Relaxed structures: Cs2InCl5

One point defect at a time was put into Cs2InCl5: Cl vacancy (1-fold site); Cl vacancy (5-fold site); Cs vacancy. The perfect cell has 32 atoms. Its lattice was held, and the atoms relaxed.

A neutral Cl vacancy (1-fold site) in Cs2InCl5 (I4mm), 32-atom cell, spin-polarized, relaxed in r2SCAN (VASP):
{"group": "I4mm", "cell": {"a": 10.914, "c": 19.565}, "sites": [["Cl", "2a", 0, 0, 0.5109], ["Cl", "4b", 0, 0.5, 0.2634], ["Cl", "8d", 0, 0.223, 0.3637], ["Cl", "8d", 0, 0.2262, 0.8812], ["Cl", "8d", 0, 0.2738, 0.6214], ["Cl", "8d", 0, 0.2794, 0.1098], ["Cs", "8c", 0.2401, 0.2401, 0.4962], ["Cs", "8c", 0.2407, 0.2407, 0.7523], ["In", "2a", 0, 0, 0.3878], ["In", "2a", 0, 0, 0.9203], ["In", "4b", 0, 0.5, 0.1409]]}

A neutral Cl vacancy (1-fold site) in Cs2InCl5 (I4mm), 32-atom cell, spin-polarized, relaxed in PBEsol (VASP):
{"group": "I4mm", "cell": {"a": 10.807, "c": 19.254}, "sites": [["Cl", "2a", 0, 0, 0.5124], ["Cl", "4b", 0, 0.5, 0.2649], ["Cl", "8d", 0, 0.2244, 0.3631], ["Cl", "8d", 0, 0.2279, 0.8815], ["Cl", "8d", 0, 0.2715, 0.6226], ["Cl", "8d", 0, 0.2795, 0.1069], ["Cs", "8c", 0.2391, 0.2391, 0.4963], ["Cs", "8c", 0.2395, 0.2395, 0.7532], ["In", "2a", 0, 0, 0.3875], ["In", "2a", 0, 0, 0.9207], ["In", "4b", 0, 0.5, 0.1407]]}

A neutral Cl vacancy (5-fold site) in Cs2InCl5 (I4mm), 32-atom cell, spin-polarized, relaxed in r2SCAN (VASP):
31
Lattice="7.7171 -7.7171 0 7.7171 7.7171 0 -7.7171 0 9.7823" pbc="T T T"
Cl 7.556 0.161 0.025
Cs 3.836 -0.151 0.09
Cs 7.868 3.881 0.09
Cl 0.109 -0.109 0.384
Cl 5.568 -5.568 2.147
Cl 2.12 2.184 2.203
Cl 5.534 5.597 2.203
Cl 9.809 -2.092 2.298
Cl 5.572 2.145 2.286
Cl 5.604 -2.129 2.529
Cl 9.846 2.113 2.529
Cl 2.189 -2.189 2.645
In 3.839 3.878 2.72
In 3.93 -3.93 2.993
Cs 0.12 3.897 4.821
Cs 3.82 7.597 4.821
Cs 3.864 0.134 4.936
Cs 7.583 3.853 4.936
Cl 3.855 3.862 5.118
Cl 4.219 -4.219 5.362
Cl 1.752 -1.752 7.148
Cl 1.718 -6.017 7.224
Cl 6.017 -1.718 7.224
Cl 1.742 5.976 7.241
Cl -1.949 -1.743 7.282
In -0.023 0.023 7.344
Cl 1.743 1.949 7.282
Cl 5.995 1.722 7.357
In 7.736 -0.019 7.777
Cs -0.06 -3.695 9.694
Cs 3.695 0.06 9.694

A neutral Cl vacancy (5-fold site) in Cs2InCl5 (I4mm), 32-atom cell, spin-polarized, relaxed in PBEsol (VASP):
31
Lattice="7.6417 -7.6417 0 7.6417 7.6417 0 -7.6417 0 9.627" pbc="T T T"
Cs 3.796 -0.16 0.103
Cl 7.489 0.152 0.067
Cs 7.802 3.846 0.103
Cl 0.141 -0.141 0.418
Cl 5.516 -5.516 2.029
Cl 2.085 2.163 2.141
Cl 5.479 5.557 2.141
Cl 5.526 2.115 2.24
Cl 9.697 -2.055 2.261
Cl 5.56 -2.096 2.498
Cl 9.738 2.081 2.498
Cl 2.171 -2.171 2.643
In 3.798 3.844 2.67
In 3.908 -3.908 2.958
Cs 0.131 3.884 4.736
Cs 3.758 7.511 4.736
Cs 3.826 0.161 4.864
Cs 7.481 3.816 4.864
Cl 3.82 3.822 5.064
Cl 4.267 -4.267 5.305
Cl 1.747 -1.747 7.011
Cl 1.696 -5.948 7.077
Cl 5.948 -1.696 7.077
Cl 1.736 5.906 7.13
Cl -1.958 -1.714 7.154
In -0.025 0.025 7.232
Cl 1.714 1.958 7.154
Cl 5.917 1.725 7.275
In 7.658 -0.016 7.663
Cs -0.063 -3.624 9.533
Cs 3.624 0.063 9.533

A neutral Cs vacancy in Cs2InCl5 (I4mm), 32-atom cell, spin-polarized, relaxed in r2SCAN (VASP):
{"group": "Fmm2", "cell": {"a": 15.434, "b": 15.434, "c": 19.565}, "sites": [["Cl", "8c", 0, 0.2464, 0.0185], ["Cl", "8d", 0.2407, 0, 0.7676], ["Cl", "16e", 0.1111, 0.1388, 0.8697], ["Cl", "16e", 0.1131, 0.1402, 0.3721], ["Cl", "16e", 0.134, 0.1112, 0.6189], ["Cl", "16e", 0.1469, 0.1127, 0.1152], ["Cs", "4a", 0, 0, 0.0049], ["Cs", "4a", 0, 0, 0.4923], ["Cs", "4a", 0, 0, 0.7492], ["Cs", "8b", 0.25, 0.25, 0.2482], ["Cs", "8b", 0.25, 0.25, 0.497], ["In", "8c", 0, 0.2491, 0.3961], ["In", "8d", 0.247, 0, 0.6459]]}

A neutral Cs vacancy in Cs2InCl5 (I4mm), 32-atom cell, spin-polarized, relaxed in PBEsol (VASP):
{"group": "Fmm2", "cell": {"a": 15.283, "b": 15.283, "c": 19.254}, "sites": [["Cl", "8c", 0, 0.245, 0.0207], ["Cl", "8d", 0.2405, 0, 0.7695], ["Cl", "16e", 0.1116, 0.138, 0.8687], ["Cl", "16e", 0.1142, 0.14, 0.3725], ["Cl", "16e", 0.1331, 0.1118, 0.6185], ["Cl", "16e", 0.1467, 0.1136, 0.1145], ["Cs", "4a", 0, 0, 0.0056], ["Cs", "4a", 0, 0, 0.4918], ["Cs", "4a", 0, 0, 0.7485], ["Cs", "8b", 0.25, 0.25, 0.2481], ["Cs", "8b", 0.25, 0.25, 0.4968], ["In", "8c", 0, 0.2494, 0.3963], ["In", "8d", 0.2466, 0, 0.6457]]}
